Computed properties of NaBa2Sr2Ta3O12 (Fmmm)

This crystal was built from NaBa4Ta3O12 (Im-3m) by replacing 50% of the Ba by Sr in an ordered pattern.

Method
Our DFT code relaxed the cell in HSE06, with our DFT code's soft PAW datasets, plane waves to 420 eV, Gaussian smearing of 0.02 eV. A copy was also relaxed with r2SCAN (our DFT code) and the machine-learned potential MACE-MPA-0.

Computing times, on virtual CPUs of a shared AMD EPYC server
Method | k-points | One run
HSE06 (our DFT code) | 4×4×4 | 1.9 min on 4 CPUs
HSE06 (VASP) | 2×2×2 | not given
r2SCAN (our DFT code) | 4×4×4 | 1.7 min on 1 CPU
r2SCAN+rVV10 (our DFT code) | 4×4×4 | 76 s on 1 CPU
TM (VASP) | 4×4×4 | not given
B3PW91 (VASP) | 2×2×2 | not given
MACE-MPA-0 | n/a | under 1 s on 1 CPU
One run is the wall time to compute the 20-atom cell from scratch, at fixed geometry with those k-points, plus any analysis of its bands, orbitals and charges, which differs between methods. Semilocal runs correct the energies, forces and stresses of HSE06 (VASP) for a coarse k-mesh, and a single run's time leaves them out.

A machine-learned potential finds that this structure, once disturbed, distorts and gains at least 28 meV per atom.

Structure
{"space_group": "Fmmm (No. 69)", "abc_angstrom": [8.196, 11.521, 11.681], "angles": [90, 90, 90], "sites": [["O", "16m", 0, 0.1248, 0.3748], ["O", "8f", 0.25, 0.25, 0.25], ["O", "16m", 0, 0.1315, 0.1385], ["O", "8g", 0.2699, 0, 0], ["Na", "4a", 0, 0, 0], ["Sr", "8d", 0.25, 0, 0.25], ["Ba", "8e", 0.25, 0.25, 0], ["Ta", "8c", 0, 0.25, 0.25], ["Ta", "4b", 0, 0, 0.5]]}

Stability
At 0 K, PBEsol in our DFT code finds it unstable, with imaginary vibration at the zone centre (down to 168i cm⁻¹).

Properties
Property | Method and value
Band gap (eV) | HSE06 gives 4.62, r2SCAN gives 3.49
Formation energy (eV/atom) | HSE06 gives −2.964, r2SCAN gives −3.157, MACE-MPA-0 gives −3.028
Volume per atom (Å³) | HSE06 gives 13.79, r2SCAN gives 13.80, MACE-MPA-0 gives 14.29
Harmonic-mean electron mass (m_e) | r2SCAN gives 0.803

In HSE06 the gap is direct; the valence edge is mainly O p; the conduction edge is mainly Ta d.